Relaxed structures: Fe9Al15O32

In Fe9Al15O32, one O atom in 32 (site 11 of 12) was replaced by N or Cl. All runs used one cell of 56 atoms, in which the atoms and the lattice relaxed.

Fe9Al15O32 (C2/m), spin-polarized, not the ground state, relaxed in r2SCAN:
{"group": "C2/m", "cell": {"a": 10.088, "b": 5.72, "c": 19.099, "beta": 100.14}, "sites": [["Al", "2a", 0, 0, 0], ["Al", "4e", 0.25, 0.25, 0], ["Al", "4f", 0.25, 0.25, 0.5], ["Al", "4i", 0.1199, 0, 0.8755], ["Al", "4i", 0.1362, 0.5, 0.3734], ["Al", "4i", 0.2386, 0, 0.7501], ["Al", "8j", 0.0119, 0.2488, 0.2493], ["Fe", "2d", 0, 0.5, 0.5], ["Fe", "4i", 0.0253, 0, 0.5921], ["Fe", "4i", 0.0349, 0.5, 0.0933], ["Fe", "4i", 0.2002, 0.5, 0.6535], ["Fe", "4i", 0.2261, 0, 0.1573], ["O", "4i", 0.0332, 0.5, 0.6937], ["O", "4i", 0.0505, 0, 0.1889], ["O", "4i", 0.0557, 0, 0.6992], ["O", "4i", 0.0783, 0.5, 0.1975], ["O", "4i", 0.1837, 0, 0.0515], ["O", "4i", 0.1911, 0.5, 0.5515], ["O", "4i", 0.1971, 0, 0.5586], ["O", "4i", 0.2103, 0.5, 0.0596], ["O", "8j", 0.0733, 0.2222, 0.9424], ["O", "8j", 0.0876, 0.271, 0.4342], ["O", "8j", 0.1653, 0.2216, 0.8092], ["O", "8j", 0.1878, 0.278, 0.3065]]}

Fe9Al15O32 (C2/m), spin-polarized, not the ground state, relaxed in PBEsol:
{"group": "C2/m", "cell": {"a": 10.034, "b": 5.738, "c": 19.092, "beta": 100.6}, "sites": [["Al", "2a", 0, 0, 0], ["Al", "4e", 0.25, 0.25, 0], ["Al", "4f", 0.25, 0.25, 0.5], ["Al", "4i", 0.122, 0, 0.8752], ["Al", "4i", 0.1322, 0.5, 0.3743], ["Al", "4i", 0.2441, 0, 0.7504], ["Al", "8j", 0.0059, 0.2499, 0.2498], ["Fe", "2d", 0, 0.5, 0.5], ["Fe", "4i", 0.0263, 0, 0.5924], ["Fe", "4i", 0.0341, 0.5, 0.0932], ["Fe", "4i", 0.2097, 0.5, 0.6541], ["Fe", "4i", 0.2221, 0, 0.157], ["O", "4i", 0.0384, 0.5, 0.6925], ["O", "4i", 0.0478, 0, 0.1903], ["O", "4i", 0.0602, 0, 0.6985], ["O", "4i", 0.0711, 0.5, 0.1975], ["O", "4i", 0.1846, 0, 0.0519], ["O", "4i", 0.1937, 0.5, 0.5524], ["O", "4i", 0.1994, 0, 0.5588], ["O", "4i", 0.2077, 0.5, 0.0588], ["O", "8j", 0.0725, 0.2216, 0.9416], ["O", "8j", 0.0834, 0.2705, 0.435], ["O", "8j", 0.1716, 0.2212, 0.8096], ["O", "8j", 0.1841, 0.2778, 0.3071]]}

N substituting for O (site 11 of 12) in Fe9Al15O32 (C2/m), 1 in 32, spin-polarized, not the ground state, relaxed in r2SCAN:
56
Lattice="0 -5.7271 0 -5.0358 2.8635 0.028 -1.7218 2.8635 -18.7911" pbc="T T T"
O -5.093 0 -17.828
O -2.657 -1.581 -17.661
O -2.657 1.581 -17.661
O -4.859 2.864 -17.616
Fe -1.677 0 -17.047
Al -3.346 2.864 -16.436
Fe -4.992 0 -15.878
O -1.84 -2.864 -15.22
O -4.04 -1.591 -15.176
O -4.04 1.591 -15.176
O -1.609 0 -15.075
Al -2.44 -1.439 -14.101
Al -2.44 1.439 -14.101
Al -4.967 2.864 -14.077
O -3.289 2.864 -13.117
O -3.082 0 -13.014
O -5.89 1.596 -12.994
O -5.89 4.131 -12.994
Fe -4.909 0 -12.274
Al -1.596 0 -11.769
Fe -3.326 2.864 -11.118
O -2.282 -1.312 -10.618
O -2.282 1.312 -10.618
O -5.168 2.864 -10.471
O -5.132 0 -10.344
Al -5.891 -1.432 -9.367
Fe -3.374 0 -9.381
Al -5.891 1.432 -9.367
O -1.614 0 -8.418
O -1.578 -2.864 -8.29
O -4.465 -1.312 -8.141
O -4.465 1.312 -8.141
Fe -3.419 -2.864 -7.643
Al -5.154 0 -6.993
Fe -1.844 0 -6.492
O -0.859 -4.13 -5.765
O -0.859 -1.597 -5.765
O -3.667 0 -5.744
O -3.456 -2.864 -5.636
Al -1.778 -2.864 -4.683
Al -4.311 -1.436 -4.663
Al -4.311 1.436 -4.663
O -5.139 0 -3.68
O -2.706 -1.589 -3.577
O -2.706 1.589 -3.577
O -4.922 2.864 -3.551
Fe -1.765 0 -2.858
Al -3.423 -2.864 -2.317
Fe -5.114 0 -1.689
O -1.928 -2.864 -1.117
O -4.118 -1.587 -1.083
O -4.118 1.587 -1.083
N -1.69 0 -1.017
Al -2.52 -1.409 -0.021
Al -0.04 0 -0.042
Al -2.52 1.409 -0.021

N substituting for O (site 11 of 12) in Fe9Al15O32 (C2/m), 1 in 32, spin-polarized, not the ground state, relaxed in PBEsol:
56
Lattice="0 -5.738 0 -5.0173 2.869 0.0403 -1.6694 2.869 -18.759" pbc="T T T"
O -5.008 0 -17.781
O -2.584 -1.586 -17.612
O -2.584 1.586 -17.612
O -4.81 2.869 -17.588
Fe -1.638 0 -17.01
Al -3.311 2.869 -16.403
Fe -4.983 0 -15.833
O -1.818 -2.869 -15.171
O -4.034 -1.592 -15.151
O -4.034 1.592 -15.151
O -1.619 0 -15.047
Al -2.448 -1.435 -14.062
Al -2.448 1.435 -14.062
Al -4.955 2.869 -14.046
O -3.284 2.869 -13.079
O -3.085 0 -12.966
O -5.869 1.595 -12.952
O -5.869 4.143 -12.952
Fe -4.936 0 -12.246
Al -1.598 0 -11.73
Fe -3.299 2.869 -11.093
O -2.29 -1.318 -10.582
O -2.29 1.318 -10.582
O -5.148 2.869 -10.445
O -5.11 0 -10.332
Al -0.834 -4.303 -9.378
Al -0.834 -1.435 -9.378
Fe -3.342 0 -9.355
O -1.574 0 -8.383
O -1.538 -2.869 -8.271
O -4.396 -1.318 -8.134
O -4.396 1.318 -8.134
Fe -3.387 -2.869 -7.622
Al -5.088 0 -6.985
Fe -1.752 0 -6.468
O -0.818 -4.142 -5.765
O -0.818 -1.596 -5.765
O -3.603 0 -5.749
O -3.404 -2.869 -5.641
Al -1.732 -2.869 -4.67
Al -4.241 -1.436 -4.653
Al -4.241 1.436 -4.653
O -5.067 0 -3.662
O -2.652 -1.592 -3.57
O -2.652 1.592 -3.57
O -4.869 2.869 -3.548
Fe -1.712 0 -2.85
Al -3.378 -2.869 -2.314
Fe -5.052 0 -1.693
O -1.884 -2.869 -1.106
O -4.095 -1.591 -1.08
O -4.095 1.591 -1.08
N -1.673 0 -1.011
Al -2.496 -1.413 -0.017
Al -0.025 0 -0.037
Al -2.496 1.413 -0.017

Cl substituting for O (site 11 of 12) in Fe9Al15O32 (C2/m), 1 in 32, spin-polarized, not the ground state, relaxed in r2SCAN:
56
Lattice="0 -5.7834 0 -5.1051 2.8917 0.0193 -1.7751 2.8917 -18.7113" pbc="T T T"
Al -4.375 -1.37 -18.585
Al -6.777 0 -18.577
Al -4.375 1.37 -18.585
O -2.728 -1.633 -17.646
O -5.171 0 -17.601
O -2.728 1.633 -17.646
O -4.916 2.892 -17.603
Fe -1.763 0 -16.934
Al -3.433 2.892 -16.341
Fe -5.152 0 -15.532
O -1.926 -2.892 -15.162
O -4.101 -1.622 -15.127
O -4.101 1.622 -15.127
O -1.648 0 -15.015
Al -2.509 -1.455 -13.995
Al -2.509 1.455 -13.995
Al -5.055 2.892 -13.985
O -3.365 2.892 -13.059
O -3.152 0 -12.969
O -6.006 1.611 -12.961
O -6.006 4.173 -12.961
Fe -4.973 0 -12.17
Al -1.642 0 -11.69
Fe -3.424 2.892 -10.993
O -2.331 -1.321 -10.575
O -2.331 1.321 -10.575
O -5.287 2.892 -10.419
O -5.239 0 -10.275
Al -0.917 -1.437 -9.331
Fe -3.445 0 -9.319
Al -0.917 1.437 -9.331
O -1.699 0 -8.343
O -1.627 -2.892 -8.235
O -4.59 -1.33 -8.101
O -4.59 1.33 -8.101
Fe -3.493 -2.892 -7.698
Al -5.248 0 -7.002
Fe -1.858 0 -6.305
O -3.77 0 -5.755
O -0.87 -4.155 -5.708
O -3.5 -2.892 -5.661
O -0.87 -1.628 -5.708
Al -1.82 -2.892 -4.678
Al -4.34 -1.457 -4.677
Al -4.34 1.457 -4.677
Fe -1.735 0 -3.923
O -5.193 0 -3.657
O -2.75 -1.641 -3.587
O -2.75 1.641 -3.587
O -4.903 2.892 -3.559
Al -3.44 -2.892 -2.302
Fe -5.119 0 -1.713
Cl -1.701 0 -1.402
O -1.957 -2.892 -1.018
O -4.147 -1.625 -0.986
O -4.147 1.625 -0.986

Cl substituting for O (site 11 of 12) in Fe9Al15O32 (C2/m), 1 in 32, spin-polarized, not the ground state, relaxed in PBEsol:
56
Lattice="0 -5.8 0 -5.0722 2.9 0.0396 -1.6891 2.9 -18.6742" pbc="T T T"
Al -4.265 -1.378 -18.544
Al -6.671 0 -18.524
Al -4.265 1.378 -18.544
O -2.635 -1.639 -17.584
O -5.062 0 -17.551
O -2.635 1.639 -17.584
O -4.825 2.9 -17.558
Fe -1.661 0 -16.926
Al -3.349 2.9 -16.296
Fe -5.043 0 -15.534
O -1.868 -2.9 -15.092
O -4.066 -1.632 -15.074
O -4.066 1.632 -15.074
O -1.638 0 -14.97
Al -2.477 -1.45 -13.967
Al -2.477 1.45 -13.967
Al -5.012 2.9 -13.953
O -3.325 2.9 -12.995
O -3.12 0 -12.902
O -5.937 1.614 -12.888
O -5.937 4.186 -12.888
Fe -4.993 0 -12.16
Al -1.617 0 -11.656
Fe -3.341 2.9 -10.998
O -2.319 -1.33 -10.529
O -2.319 1.33 -10.529
O -5.217 2.9 -10.388
O -5.183 0 -10.257
Al -0.867 -1.438 -9.305
Fe -3.383 0 -9.312
Al -0.867 1.438 -9.305
O -1.621 0 -8.318
O -1.564 -2.9 -8.217
O -4.458 -1.33 -8.094
O -4.458 1.33 -8.094
Fe -3.442 -2.9 -7.632
Al -5.146 0 -6.969
Fe -1.768 0 -6.256
O -0.796 -4.157 -5.724
O -3.426 -2.9 -5.658
O -0.796 -1.643 -5.724
O -3.671 0 -5.722
Al -1.746 -2.9 -4.658
Al -4.269 -1.455 -4.646
Al -4.269 1.455 -4.646
Fe -1.717 0 -3.949
O -2.697 -1.65 -3.566
O -5.108 0 -3.62
O -2.697 1.65 -3.566
O -4.863 2.9 -3.553
Al -3.404 -2.9 -2.288
Fe -5.095 0 -1.666
Cl -1.693 0 -1.406
O -1.921 -2.9 -1.005
O -4.124 -1.63 -0.983
O -4.124 1.63 -0.983
